Crystal record: NbP4 (P4/mmm)

NbP4 was modelled from TaTe4 (P4/mcc) by replacing Ta by Nb, then replacing Te by P.

PBE: plane-wave DFT (VASP), gave the structure
MACE-MPA-0: machine-learned potential, relaxed for itself

Computing times, on virtual CPUs of a shared server
Method | k-points | One run
PBE (VASP) | 6×6×6 | 2 min on 1 CPU
r2SCAN (VASP) | 6×6×6 | 2 min on 2 CPUs
HSE06 (VASP) | 3×3×3 | 2 min on 4 CPUs
MACE-MPA-0 | n/a | under 1 s on 1 CPU
One run is the wall time to compute the 10-atom cell from scratch, at fixed geometry with those k-points, plus any analysis of its bands, orbitals and charges, which differs between methods.

The density of states is a broadened average over interpolated bands, and can be 20% or more from the value at the Fermi level itself. The formation energy's elemental references include orthorhombic P.

The crystal is tetragonal (P4/mmm). Its 10-atom cell in fractional coordinates:
a, b, c = 5.122, 5.122, 6.387 Å; α, β, γ = 90°, 90°, 90°
P 0.2823 0.2823 0
P 0.7177 0.7177 0
P 0.2823 0.2823 0.5
P 0.7177 0.2823 0.5
P 0.2823 0.7177 0.5
P 0.7177 0.7177 0.5
P 0.7177 0.2823 0
P 0.2823 0.7177 0
Nb 0 0 0.25
Nb 0 0 0.75

At 0 K, PBE finds no imaginary vibration at the zone centre.

Formation energy (eV/atom): PBE gives −0.277, MACE-MPA-0 gives −0.319
Volume per atom (Å³): PBE gives 16.76, MACE-MPA-0 gives 16.54
Bulk modulus (GPa): MACE-MPA-0 gives 131
Density of states within 0.4 eV of E_F (states/eV per atom): PBE gives 0.39
Shear modulus (GPa): MACE-MPA-0 gives 65
Debye temperature from elasticity (K): MACE-MPA-0 gives 503

It has no band gap in PBE, and the states at the Fermi level are mainly Nb d and P p.